Pt4Sn3GeSe4 (P1)

Pt4Sn3GeSe4 was modelled from PtSnSe (Pca21) by replacing 25% of the Sn by Ge in an ordered pattern.

We optimised the atoms and lattice with plane-wave HSE06 in VASP. For comparison we relaxed it with r2SCAN (VASP) and the machine-learned potential PET-OMat-S.

Computing times, on virtual CPUs of a shared Intel Xeon server
Method | k-points | One run
HSE06 (VASP) | 2×2×2 | 3.9 min on 12 CPUs
r2SCAN (VASP) | 4×4×4 | 4.5 min on 4 CPUs
rMS-RPBEl (VASP) | 4×4×4 | 5.5 min on 2 CPUs
r2SCAN0 (VASP) | 2×2×2 | 3.4 min on 8 CPUs
PET-OMat-S | n/a | under 1 s on 1 CPU
One run is the wall time to compute the 12-atom cell from scratch, at fixed geometry with those k-points, plus any analysis of its bands, orbitals and charges, which differs between methods. Semilocal runs correct the energies, forces and stresses of HSE06 (VASP) for a coarse k-mesh, and a single run's time leaves them out.

Spin-orbit coupling is left out of the properties listed below, though the crystal holds Pt. The HSE06 k-mesh is coarse, which can put its gap about 0.1 eV off.

data_Pt4Sn3GeSe4
_symmetry_space_group_name_H-M 'P1'
_symmetry_Int_Tables_number 1
_cell_length_a 6.198
_cell_length_b 6.225
_cell_length_c 6.25
_cell_angle_alpha 89.26
_cell_angle_beta 89.23
_cell_angle_gamma 89.34
loop_
_atom_site_label
_atom_site_fract_x
_atom_site_fract_y
_atom_site_fract_z
Se1 0.6242 0.8755 0.13
Se2 0.1151 0.115 0.8637
Se3 0.1203 0.6214 0.1273
Se4 0.6214 0.3774 0.8702
Ge1 0.8841 0.882 0.6302
Sn1 0.3791 0.1194 0.3728
Sn2 0.3817 0.6249 0.6245
Sn3 0.8776 0.3798 0.3767
Pt1 0.9961 0.9927 0.2559
Pt2 0.5137 0.9994 0.7539
Pt3 0.4983 0.5017 0.2405
Pt4 0.9959 0.5107 0.7543

At 0 K, PET-OMat-S finds no imaginary vibration at the zone centre. Its HSE06 energy of mixing from PtSnSe and PtGeSe in the Pca21 structure is +16 meV/atom.

Band gap (eV): HSE06 gives 0.62, r2SCAN gives 0.35
Formation energy (eV/atom): HSE06 gives −0.687, r2SCAN gives −0.621, PET-OMat-S gives −0.546
Volume per atom (Å³): HSE06 gives 20.09, r2SCAN gives 20.44, PET-OMat-S gives 20.86
Bulk modulus (GPa): PET-OMat-S gives 105

In HSE06 the gap is indirect. r2SCAN0 typically makes a semiconductor's gap 0.7 eV too wide. The hybrid r2SCAN0 in the program VASP disagrees on the band gap, giving 1.53 eV.